Relaxed structures: CaZn2Sb2

One point defect at a time was put into CaZn2Sb2: Ca vacancy; Sb vacancy. The perfect cell has 30 atoms. Its lattice was held, and the atoms relaxed.

A neutral Ca vacancy in CaZn2Sb2 (P-3m1), 30-atom cell, relaxed in PBE (VASP):
{"group": "P-31m", "cell": {"a": 7.785, "c": 14.954}, "sites": [["Ca", "1b", 0, 0, 0.5], ["Ca", "2c", "1/3", "2/3", 0], ["Ca", "2d", "1/3", "2/3", 0.5], ["Sb", "6k", 0, 0.3226, 0.1254], ["Sb", "6k", 0, 0.3315, 0.629], ["Zn", "6k", 0, 0.3362, 0.3105], ["Zn", "6k", 0, 0.3448, 0.8203]]}

A neutral Sb vacancy in CaZn2Sb2 (P-3m1), 30-atom cell, relaxed in PBE (VASP):
{"group": "P31m", "cell": {"a": 7.785, "c": 14.954}, "sites": [["Ca", "3c", 0, 0.3369, 0.502], ["Ca", "3c", 0, 0.3434, 0.9945], ["Sb", "1a", 0, 0, 0.3716], ["Sb", "2b", "1/3", "2/3", 0.3666], ["Sb", "2b", "1/3", "2/3", 0.8631], ["Sb", "3c", 0, 0.6716, 0.1228], ["Sb", "3c", 0, 0.6844, 0.6332], ["Zn", "1a", 0, 0, 0.1853], ["Zn", "1a", 0, 0, 0.7386], ["Zn", "2b", "1/3", "2/3", 0.1767], ["Zn", "2b", "1/3", "2/3", 0.6771], ["Zn", "3c", 0, 0.669, 0.3146], ["Zn", "3c", 0, 0.6987, 0.8216]]}
